Relaxed structures: Mg4LaGa3

One point defect at a time was put into Mg4LaGa3: Ga-on-Mg antisite; Ga vacancy (8-fold site); Ga vacancy (9-fold site). The perfect cell has 32 atoms. Its lattice was held, and the atoms relaxed.

A neutral Ga-on-Mg antisite in Mg4LaGa3 (P4/mmm), 32-atom cell, relaxed in r2SCAN:
32
Lattice="0 9.0086 0 -9.0086 0 0 4.5043 4.5043 8.8899" pbc="T T T"
La 0 0.017 0.029
La -4.504 4.517 0.033
La 0 4.487 0.029
La -4.504 8.996 0.033
Ga -6.754 2.252 1.225
Ga -2.254 2.252 1.225
Ga -6.753 6.756 1.208
Ga -2.255 6.756 1.208
Ga 0 2.252 2.754
Mg 0 6.756 2.849
Mg -4.504 2.252 2.897
Mg -6.745 4.494 2.869
Mg -2.264 4.494 2.869
Mg -4.504 6.756 2.882
Mg -6.745 9.019 2.869
Mg -2.264 9.019 2.869
Ga 0 4.448 4.371
Ga 0 9.065 4.371
Ga -4.504 4.505 4.46
Ga -4.504 9.007 4.46
Mg -2.248 4.497 6.03
Mg 2.248 4.497 6.03
Mg -4.504 6.756 6.031
Mg 0 6.756 6.027
Mg -2.248 9.016 6.03
Mg 2.248 9.016 6.03
Mg -4.504 11.261 6.041
Mg 0 11.261 6
Ga -2.259 6.756 7.68
Ga 2.259 6.756 7.68
Ga -2.255 11.261 7.685
Ga 2.255 11.261 7.685

A neutral Ga-on-Mg antisite in Mg4LaGa3 (P4/mmm), 32-atom cell, relaxed in PBEsol:
32
Lattice="0 8.9352 0 -8.9352 0 0 4.4676 4.4676 8.8694" pbc="T T T"
La 0 0.018 0.032
La 0 4.449 0.032
La -4.468 4.48 0.034
La -4.468 8.923 0.034
Ga -6.697 2.234 1.214
Ga -2.238 2.234 1.214
Ga -6.699 6.701 1.205
Ga -2.237 6.701 1.205
Ga 0 2.234 2.718
Mg -6.69 4.457 2.849
Mg -2.245 4.457 2.849
Mg 0 6.701 2.835
Mg -6.69 8.946 2.849
Mg -2.245 8.946 2.849
Mg -4.468 2.234 2.876
Mg -4.468 6.701 2.863
Ga 0 4.399 4.358
Ga 0 9.004 4.358
Ga -4.468 4.468 4.452
Ga -4.468 8.934 4.452
Mg -2.226 4.459 6.027
Mg 2.226 4.459 6.027
Mg -4.468 6.701 6.032
Mg 0 6.701 6.015
Mg -2.226 8.944 6.027
Mg 2.226 8.944 6.027
Mg -4.468 11.169 6.044
Mg 0 11.169 6.016
Ga -2.237 6.701 7.664
Ga 2.237 6.701 7.664
Ga -2.239 11.169 7.675
Ga 2.239 11.169 7.675

A neutral Ga vacancy (8-fold site) in Mg4LaGa3 (P4/mmm), 32-atom cell, relaxed in r2SCAN:
{"group": "I4/mmm", "cell": {"a": 9.009, "c": 17.78}, "sites": [["Ga", "2b", 0, 0, 0.5], ["Ga", "4c", 0, 0.5, 0], ["Ga", "16m", 0.2493, 0.2493, 0.3181], ["La", "4d", 0, 0.5, 0.25], ["La", "4e", 0, 0, 0.2538], ["Mg", "16n", 0, 0.2494, 0.0909], ["Mg", "16n", 0, 0.2507, 0.4112]]}

A neutral Ga vacancy (8-fold site) in Mg4LaGa3 (P4/mmm), 32-atom cell, relaxed in PBEsol:
{"group": "I4/mmm", "cell": {"a": 8.935, "c": 17.739}, "sites": [["Ga", "2b", 0, 0, 0.5], ["Ga", "4c", 0, 0.5, 0], ["Ga", "16m", 0.2492, 0.2492, 0.3178], ["La", "4d", 0, 0.5, 0.25], ["La", "4e", 0, 0, 0.2534], ["Mg", "16n", 0, 0.2477, 0.0907], ["Mg", "16n", 0, 0.2508, 0.4105]]}

A neutral Ga vacancy (9-fold site) in Mg4LaGa3 (P4/mmm), 32-atom cell, relaxed in r2SCAN:
{"group": "I4mm", "cell": {"a": 9.009, "c": 17.78}, "sites": [["Ga", "2a", 0, 0, 0.1958], ["Ga", "2a", 0, 0, 0.6804], ["Ga", "2a", 0, 0, 0.8167], ["Ga", "4b", 0, 0.5, 0.1813], ["Ga", "4b", 0, 0.5, 0.3173], ["Ga", "8c", 0.2499, 0.2499, 0.4997], ["La", "8c", 0.2456, 0.2456, 0.7475], ["Mg", "8d", 0, 0.2479, 0.0899], ["Mg", "8d", 0, 0.2494, 0.9106], ["Mg", "8d", 0, 0.2513, 0.5882], ["Mg", "8d", 0, 0.2552, 0.4122]]}

A neutral Ga vacancy (9-fold site) in Mg4LaGa3 (P4/mmm), 32-atom cell, relaxed in PBEsol:
{"group": "I4mm", "cell": {"a": 8.935, "c": 17.739}, "sites": [["Ga", "2a", 0, 0, 0.2033], ["Ga", "2a", 0, 0, 0.6803], ["Ga", "2a", 0, 0, 0.8166], ["Ga", "4b", 0, 0.5, 0.1813], ["Ga", "4b", 0, 0.5, 0.3169], ["Ga", "8c", 0.25, 0.25, 0.9996], ["La", "8c", 0.2441, 0.2441, 0.7476], ["Mg", "8d", 0, 0.2464, 0.0916], ["Mg", "8d", 0, 0.2504, 0.9103], ["Mg", "8d", 0, 0.2513, 0.4093], ["Mg", "8d", 0, 0.2519, 0.5882]]}
